SrCaBiBr (R3m)

SrCaBiBr was modelled from SrCaAsBr (R3m) by replacing As by Bi.

We optimised the atoms and lattice with plane-wave r2SCAN in VASP, keeping the symmetry. We then ran the hybrid HSE06 (VASP) on the result. For comparison we relaxed it with PBEsol (VASP) and the machine-learned potential PET-MAD-S 1.6+D3(BJ).

Computing times, on virtual CPUs of a shared Intel Xeon server
Method | k-points | One run
r2SCAN (VASP) | 8×8×8 | not given
PBEsol (VASP) | 8×8×8 | not given
SCAN (GPAW) | 8×8×8 | 15 min on 2 CPUs
mBEEF (VASP) | 8×8×8 | not given
DSH (VASP) | 5×5×5 | not given
HSE06 (VASP) | 4×4×4 | not given
PET-MAD-S 1.6+D3(BJ) | n/a | under 1 s on 1 CPU
One run is the wall time to compute the 4-atom cell from scratch, at fixed geometry with those k-points, plus any analysis of its bands, orbitals and charges, which differs between methods. One run of DSH (VASP) leaves out the run for its permittivity. Semilocal runs correct the energies, forces and stresses of HSE06 (VASP) for a coarse k-mesh, and a single run's time leaves them out.

Spin-orbit coupling is left out of the properties listed below, though the crystal holds Bi. The formation energy's elemental references include the Br2 molecule. The HSE06 k-mesh is coarse, which can put its gap about 0.05 eV off.

The crystal is trigonal (R3m). Its primitive cell in JSON:
{"lattice_angstrom": [[-4.7521, 0.0, 0.0], [2.3761, -4.1155, 0.0], [2.3761, 1.3718, 7.2846]], "species": ["Ca", "Bi", "Br", "Sr"], "fractional": [[0.0443, 0.5222, 0.5665], [0.515, 0.2575, 0.7725], [0.5257, 0.7629, 0.2886], [0.0135, 0.0068, 0.0203]]}

At 0 K, r2SCAN finds no imaginary vibration at the zone centre.

Property | Method and value
Band gap (eV) | r2SCAN gives 1.04, HSE06 gives 1.15, PBEsol gives 0.54
Formation energy (eV/atom) | r2SCAN gives −1.584, PBEsol gives −1.375, PET-MAD-S 1.6+D3(BJ) gives −1.622
Volume per atom (Å³) | r2SCAN gives 35.62, PBEsol gives 34.06, PET-MAD-S 1.6+D3(BJ) gives 34.18
Bulk modulus (GPa) | PBEsol gives 24, PET-MAD-S 1.6+D3(BJ) gives 25
Harmonic-mean electron mass (m_e) | r2SCAN gives 0.221, HSE06 gives 0.193, PBEsol gives 0.143
Harmonic-mean hole mass (m_e) | r2SCAN gives 0.41, HSE06 gives 0.37, PBEsol gives 0.28

In r2SCAN the gap is direct; the valence edge is mainly Bi p.